Pd3AgCuAu3In4 (P3m1)

This crystal was modelled from Ni3AgCu4In4 (P3m1; itself made from Cu2In by substitution) by replacing Ni by Pd, then replacing 75% of the Cu by Au in an ordered pattern.

VASP relaxed the cell in r2SCAN, with PBE PAW potentials (Cu, Pd, Ag, In_d, Au), a 500 eV cutoff, Gaussian smearing of 0.1 eV. A copy was also relaxed with PBEsol (VASP) and the machine-learned potential SevenNet-0.

Computing times, on virtual CPUs of a shared Intel Xeon server
Method | k-points | One run
r2SCAN (VASP) | 9×9×3 | 3 min on 16 CPUs
PBEsol (VASP) | 9×9×3 | 2.9 min on 4 CPUs
SevenNet-0 | n/a | under 1 s on 1 CPU
One run is the wall time to compute the 12-atom cell from scratch, at fixed geometry with those k-points, plus any analysis of its bands, orbitals and charges, which differs between methods.

A machine-learned potential finds that this structure, once disturbed, distorts and gains at least 24 meV per atom. The density of states is a broadened average over interpolated bands, and can be 20% or more from the value at the Fermi level itself. The k-mesh alone can make changes of about 3% in the density of states, so its trend here is hardly resolved.

The crystal is trigonal (P3m1). Its primitive cell in fractional coordinates:
a, b, c = 4.582, 4.582, 11.544 Å; α, β, γ = 90°, 90°, 120°
Pd 0.6667 0.3333 0.3529
Pd 0.3333 0.6667 0.4971
Pd 0.3333 0.6667 0.7491
Au 0.3333 0.6667 0.0045
Au 0.3333 0.6667 0.2476
Au 0.6667 0.3333 0.8357
Cu 0 0 0.1549
Ag 0 0 0.654
In 0 0 0.3964
In 0.6667 0.3333 0.113
In 0 0 0.9041
In 0.6667 0.3333 0.5906

Property | r2SCAN | PBEsol | SevenNet-0
Formation energy (eV/atom) | −0.256 | −0.245 | −0.239
Volume per atom (Å³) | 17.49 | 17.03 | 18.10
Density of states within 0.4 eV of E_F (states/eV per atom) | 0.31 | 0.32 | n/a

It has no band gap in r2SCAN.

At 0 K, SevenNet-0 finds it unstable against strain.